Computed properties of BaCaIrZn6 (P3m1)

BaCaIrZn6 was derived from Ca2IrZn6 (P-3m1) by replacing 50% of the Ca by Ba in an ordered pattern.

r2SCAN: meta-GGA DFT (our DFT code), gave the structure
HSE06: hybrid DFT (our DFT code), relaxed for itself
PBEsol: plane-wave DFT (VASP), relaxed for itself
LDA+SOC: plane-wave DFT (our DFT code), relaxed for itself

Computing times, on virtual CPUs of a shared AMD EPYC server
Method | k-points | One run
r2SCAN (our DFT code) | 7×7×5 | 68 s on 1 CPU
r2SCAN (VASP) | 7×7×5 | not given
PBEsol (VASP) | 7×7×5 | not given
LDA+SOC (our DFT code) | 7×7×5 | 96 s on 1 CPU
r2SCAN+SOC (our DFT code) | 7×7×5 | 76 s on 2 CPUs
OFR2 (VASP) | 7×7×5 | not given
HSE06 (our DFT code) | 7×7×5 | 60 s on 8 CPUs
One run is the wall time to compute the 9-atom cell from scratch, at fixed geometry with those k-points, plus any analysis of its bands, orbitals and charges, which differs between methods.

HSE06 tends to make a metal's bands too wide and its moments too large, so a GGA is often nearer to measurement. The density of states is a broadened average over interpolated bands, and can be 20% or more from the value at the Fermi level itself.

Property | r2SCAN | HSE06 | PBEsol | LDA+SOC
Formation energy (eV/atom) | −0.208 | −0.195 | −0.182 | −0.194
Volume per atom (Å³) | 19.84 | 20.56 | 19.11 | 18.23
Density of states within 0.4 eV of E_F (states/eV per atom) | 0.43 | 0.38 | 0.47 | 0.47

It has no band gap in r2SCAN. It has none in HSE06 either.

At 0 K, the machine-learned potential PET-OMat-S finds no imaginary vibration in a supercell of 72 atoms.

The crystal is trigonal (P3m1). Its primitive cell in fractional coordinates:
a, b, c = 5.991, 5.991, 5.746 Å; α, β, γ = 90°, 90°, 120°
Ba 0.3333 0.6667 0.1482
Ca 0.6667 0.3333 0.8293
Zn 0.1573 0.8427 0.6714
Zn 0.8198 0.1802 0.33
Zn 0.1573 0.3146 0.6714
Zn 0.8198 0.6396 0.33
Zn 0.6854 0.8427 0.6714
Zn 0.3604 0.1802 0.33
Ir 0 0 0.0183